Computed properties of PtAuAg10 (Cm)

PtAuAg10 was derived from AuAg5 (Amm2) by replacing 50% of the Au by Pt in an ordered pattern.

Structure relaxed by PBEsol in the program GPAW. Relaxed separately: the machine-learned potential PET-OMAD-S.

Computing times, on virtual CPUs of a shared Intel Xeon server
Method | k-points | One run
PBEsol (GPAW) | 6×6×4 | 3 min on 8 CPUs
r2SCAN (VASP) | 6×6×4 | not given
r2SCAN-L (VASP) | 6×6×4 | not given
PET-OMAD-S | n/a | under 1 s on 1 CPU
One run is the wall time to compute the 12-atom cell from scratch, at fixed geometry with those k-points, plus any analysis of its bands, orbitals and charges, which differs between methods.

The density of states is a broadened average over interpolated bands, and can be 20% or more from the value at the Fermi level itself.

Property | Method and value
Formation energy (eV/atom) | PBEsol gives −0.008, PET-OMAD-S gives −0.003
Volume per atom (Å³) | PBEsol gives 16.54, PET-OMAD-S gives 16.48
Bulk modulus (GPa) | PET-OMAD-S gives 129
Density of states within 0.4 eV of E_F (states/eV per atom) | PBEsol gives 0.29

It has no band gap in PBEsol.

At 0 K, PET-OMAD-S finds no imaginary vibration in a supercell of 48 atoms. Its PBEsol energy of mixing from AuAg5 and PtAg5 in the Amm2 structure is −4 meV/atom.

Monoclinic, Cm (No. 8), with a = 5.687 Å, b = 9.383 Å, c = 7.573 Å, β = 100.8°
Ag 4b (0.251, 0.249, 0.001), 4b (0.084, 1/4, 0.337), 4b (0.417, 0.252, 0.668), 2a (0.696, 0, 0.781), 2a (0.194, 0, 0.782), 2a (0.531, 0, 0.116), 2a (0.027, 0, 0.117)
Pt 2a (0.861, 0, 0.447)
Au 2a (0.362, 0, 0.449)